KMn11O17 (R3m)

The starting structure is that of KAl11O17 (R3m), with Al replaced by Mn.

VASP relaxed the atoms and the lattice in PBE+U, with PBE PAW potentials (O, K_sv, Mn_pv), a 520 eV cutoff, Gaussian smearing of 0.05 eV, U = 3.9 eV on Mn d and 4×4×4 k-points along the computed cell's own vectors. r2SCAN was run once at that geometry, with no U, from the same starting spins. The spins are collinear and spin–orbit coupling is left out, so no moment has an orbital part. An atom's moment is the part within a sphere round it, so the atoms' moments needn't add up to the cell's. In a test, such moments on V to Ni lay typically 0.2 to 0.4 μB from measured ordered moments. In a test, a search of spin orders like the one below ended with antiparallel spins for three in four known antiferromagnets, and with parallel ones for seven in eight ferromagnets.

Computing times, on virtual CPUs of a shared Intel Xeon server
Method | k-points | Work | Runs | Total CPU time
PBE+U (VASP) | 4×4×4 | 1 cell of 29 atoms, relaxed | 11 | 17 h
r2SCAN (VASP) | 4×4×4 | 1 cell of 29 atoms, fixed geometry | 1 | 3.5 h
A total includes any relaxation, mostly from another method's geometry, and further runs for band edges, spin states, other properties or references, whose cells and meshes can differ.

A machine-learned potential finds that the relaxed structure, once disturbed, distorts and gains about 7 meV per atom or more. In a metal, r2SCAN tends to overstate moments. The PBE+U formation energy is against the pure elements, each relaxed by the same method but with no U on Mn. It includes the fitted corrections of Wang et al. (2021) that the Materials Project uses: −0.687 eV for each O and −1.668 eV for each Mn. In a test on known compounds, such values lay typically 0.05 eV per atom from measured enthalpies, and over 0.18 in one case of ten. It doesn't show whether the crystal is stable against other compounds.

The crystal is trigonal (R3m). Its 29-atom cell in POSCAR format:
KMn11O17
1.0
3.0285 5.2456 0
-3.0285 5.2456 0
0 -3.4971 12.2968
O K Mn
17 1 11
Direct
0.2908 0.2908 0.8723
0.093 0.093 0.2791
0.8207 0.2616 0.9031
0.7367 0.1802 0.0971
0.5995 0.0934 0.2925
0.8984 0.4069 0.7123
0.5995 0.5995 0.2925
0.1802 0.1802 0.0971
0.8207 0.8207 0.9031
0.5005 0.5005 0.5014
0.4069 0.4069 0.7123
0.4069 0.8984 0.7123
0.0934 0.5995 0.2925
0.2616 0.8207 0.9031
0.1802 0.7367 0.0971
0.709 0.709 0.127
0.9058 0.9058 0.7174
0.8267 0.8267 0.4802
0.5969 0.0974 0.7918
0 0 0
0.0974 0.0974 0.7918
0.0974 0.5969 0.7918
0.4502 0.4502 0.3507
0.3483 0.3483 0.0448
0.5499 0.5499 0.6498
0.651 0.651 0.9529
0.9024 0.4026 0.2074
0.9024 0.9024 0.2074
0.4026 0.9024 0.2074

Spin moments in μB, in the same order of atoms:
PBE+U: −0.13 −0.18 −0.04 −0.04 −0.09 −0.11 −0.09 −0.04 −0.04 −0.16 −0.11 −0.11 −0.09 −0.04 −0.04 −0.13 −0.16 0.00 3.99 3.42 3.99 3.99 3.96 4.54 3.81 4.54 3.96 3.96 3.96
r2SCAN: −0.04 −0.07 0.04 0.04 0.00 −0.01 0.00 0.04 0.04 −0.04 −0.01 −0.01 0.00 0.04 0.04 −0.04 −0.06 0.00 3.82 3.24 3.82 3.82 3.74 4.42 3.58 4.43 3.80 3.80 3.80

Property | Method and value
Net spin moment of the 29-atom cell | PBE+U gives 44.00 μB, r2SCAN gives 44.00 μB
Formation energy | PBE+U gives −1.945 eV/atom
Volume | PBE+U gives 13.47 Å³ per atom

In PBE+U the state given has parallel spins, and no gap or one of under 0.1 eV. Its spins started with sizes of 5 μB on Mn. The crystal was first relaxed from a start with parallel spins, and two other patterns of signs were then tried at that geometry. The first state is the one given. The nearest other had antiparallel spins that don't cancel, with a net moment of 2.23 μB for this cell, and lay 84 meV per atom of Mn above it. An order that wasn't tried may lie lower. The relaxation kept the symmetry of the atoms and their starting spins. Any distortions of under 0.02 Å were then averaged out.